Relaxed structures: TaC

The outermost plane of Ta on both faces of a (110) film of TaC was replaced by Ti, Zr or W. The film has 10 atoms in its cell. They relaxed, at the in-plane lattice that an earlier step gave it.

A (110) film of TaC, about 8 Å thick, relaxed in r2SCAN:
10
Lattice="4.8125 0 0 0 3.4029 0 0 0 19.8057" pbc="T T F"
C 1.191 0 6.454
Ta 2.212 1.701 6.735
Ta 0.091 0 8.189
C 3.665 1.701 8.17
C 1.274 0 9.903
Ta 2.454 1.701 9.903
Ta 0.091 0 11.617
C 3.665 1.701 11.636
Ta 2.212 1.701 13.071
C 1.191 0 13.352

A (110) film of TaC, about 8 Å thick, with Ti for the outermost Ta, relaxed in r2SCAN:
10
Lattice="4.8125 0 0 0 3.4029 0 0 0 19.8927" pbc="T T F"
C 1.236 0 6.613
Ti 2.23 1.701 6.764
Ta 0.056 0 8.231
C 3.641 1.701 8.224
C 1.269 0 9.946
Ta 2.451 1.701 9.946
Ta 0.056 0 11.662
C 3.641 1.701 11.668
Ti 2.23 1.701 13.129
C 1.236 0 13.28

A (110) film of TaC, about 8 Å thick, with Zr for the outermost Ta, relaxed in r2SCAN:
10
Lattice="4.8125 0 0 0 3.4029 0 0 0 19.8927" pbc="T T F"
C 1.079 0 6.486
Zr 2.326 1.701 6.545
Ta 0.073 0 8.236
C 3.664 1.701 8.243
C 1.292 0 9.946
Ta 2.471 1.701 9.946
Ta 0.073 0 11.657
C 3.664 1.701 11.65
Zr 2.326 1.701 13.347
C 1.079 0 13.407

A (110) film of TaC, about 8 Å thick, with W for the outermost Ta, relaxed in r2SCAN:
10
Lattice="4.8125 0 0 0 3.4029 0 0 0 19.8927" pbc="T T F"
C 1.29 0 6.483
W 2.124 1.701 6.917
Ta 0.107 0 8.231
C 3.649 1.701 8.172
C 1.252 0 9.946
Ta 2.455 1.701 9.946
Ta 0.107 0 11.661
C 3.649 1.701 11.721
W 2.124 1.701 12.976
C 1.29 0 13.41
